Crystal record: Eu2Li2Te2HF (P21/m)

This crystal was built from EuCuTeF (P4/nmm) by replacing Cu by Li, then making a 2 + 2 superlattice of F and H (100) planes.

Method
Structure relaxed by PBEsol in our DFT code. Also run on that structure: the hybrid PBEsol0 (our DFT code).

Computing times, on virtual CPUs of a shared AMD EPYC server
Method | k-points | One run
PBEsol (our DFT code) | 6×3×3 | 78 s on 2 CPUs
r2SCAN (our DFT code) | 6×3×3 | 76 s on 2 CPUs
mBEEF (VASP) | 6×3×3 | not given
PBEsol0 (our DFT code) | 4×2×2 | 2.1 min on 4 CPUs
One run is the wall time to compute the 16-atom cell from scratch, at fixed geometry with those k-points, plus any analysis of its bands, orbitals and charges, which differs between methods.

Spin-orbit coupling is left out of the properties listed below, though the crystal holds Te. PBEsol: Without U the 4f levels lie too near the Fermi level. PBEsol0: An open 4f shell can settle in one of several states, which need not be the lowest. PBEsol0 is a global hybrid on PBEsol. Bulk Eu2Li2Te2HF (2 + 2 superlattice) was computed with parallel spins. At its relaxed geometry under PBEsol, the lower of two antiparallel starts ends within 15 meV per magnetic atom, so the true order is left open.

Structure
The crystal is monoclinic (P21/m). Its primitive cell in extended XYZ format, in Å:
16
Lattice="-4.2138 0 0 0 -0.0037 -8.4427 0 -9.0622 -0.004" pbc="T T T"
H 0 -4.525 -8.441
H -2.107 -4.544 -6.338
F 0 -4.543 -4.21
F -2.107 -4.522 -2.126
Li 0 -0.021 -8.424
Li 0 -9.044 -4.244
Li -2.107 -9.047 -6.354
Li -2.107 -0.021 -2.092
Te 0 -7.284 -6.365
Te 0 -7.346 -2.09
Te -2.107 -1.785 -8.414
Te -2.107 -1.719 -4.246
Eu 0 -3.327 -6.34
Eu 0 -3.25 -2.093
Eu -2.107 -5.742 -8.438
Eu -2.107 -5.815 -4.243

Stability
At 0 K, PBEsol finds no imaginary vibration at the zone centre.

Properties
Method | Band gap (eV) | Formation energy (eV/atom) | Spin moment per atom (μB) | Volume per atom (Å³)
PBEsol | 0.08 | −1.658 | 1.75 | 20.15
PBEsol0 | 2.58 | n/a | 1.75 | n/a

The PBEsol gap is so narrow that the bands may be crossed or inverted.